Relaxed structures: CuAl4

In CuAl4, every Cu atom was replaced by Co or Ag. Each began in the structure of CuAl4, and the atoms and the lattice relaxed within its symmetry.

CuAl4 (I4/m), relaxed in PBEsol (our DFT code):
{"group": "I4/m", "cell": {"a": 6.181, "c": 3.937}, "sites": [["Al", "8h", 0.1056, 0.2977, 0.5], ["Cu", "2a", 0, 0, 0]]}

CuAl4 (I4/m), relaxed in r2SCAN (our DFT code):
{"group": "I4/m", "cell": {"a": 6.175, "c": 3.927}, "sites": [["Al", "8h", 0.1052, 0.2981, 0.5], ["Cu", "2a", 0, 0, 0]]}

CuAl4 (I4/m), relaxed in LDA (CP2K):
{"group": "I4/m", "cell": {"a": 6.114, "c": 3.891}, "sites": [["Al", "8h", 0.1052, 0.2976, 0.5], ["Cu", "2a", 0, 0, 0]]}

CoAl4 (I4/m), relaxed in PBEsol (our DFT code):
{"group": "I4/m", "cell": {"a": 6.066, "c": 3.771}, "sites": [["Al", "8h", 0.1055, 0.295, 0.5], ["Co", "2a", 0, 0, 0]]}

CoAl4 (I4/m), relaxed in LDA (CP2K):
{"group": "I4/m", "cell": {"a": 5.991, "c": 3.722}, "sites": [["Al", "8h", 0.1053, 0.2948, 0.5], ["Co", "2a", 0, 0, 0]]}

AgAl4 (I4/m), relaxed in LDA (CP2K):
{"group": "I4/m", "cell": {"a": 6.298, "c": 4.006}, "sites": [["Ag", "2a", 0, 0, 0], ["Al", "8h", 0.1037, 0.3026, 0.5]]}

AgAl4 (I4/m), held on the lattice of CuAl4, relaxed in PBEsol (our DFT code):
{"group": "I4/m", "cell": {"a": 6.181, "c": 3.937}, "sites": [["Ag", "2a", 0, 0, 0], ["Al", "8h", 0.1034, 0.3027, 0.5]]}

AgAl4 (I4/m), held on the lattice of CuAl4, relaxed in r2SCAN (our DFT code):
{"group": "I4/m", "cell": {"a": 6.175, "c": 3.927}, "sites": [["Ag", "2a", 0, 0, 0], ["Al", "8h", 0.103, 0.3032, 0.5]]}

AgAl4 (I4/m), held on the lattice of CuAl4, relaxed in LDA (CP2K):
{"group": "I4/m", "cell": {"a": 6.114, "c": 3.891}, "sites": [["Ag", "2a", 0, 0, 0], ["Al", "8h", 0.103, 0.3031, 0.5]]}
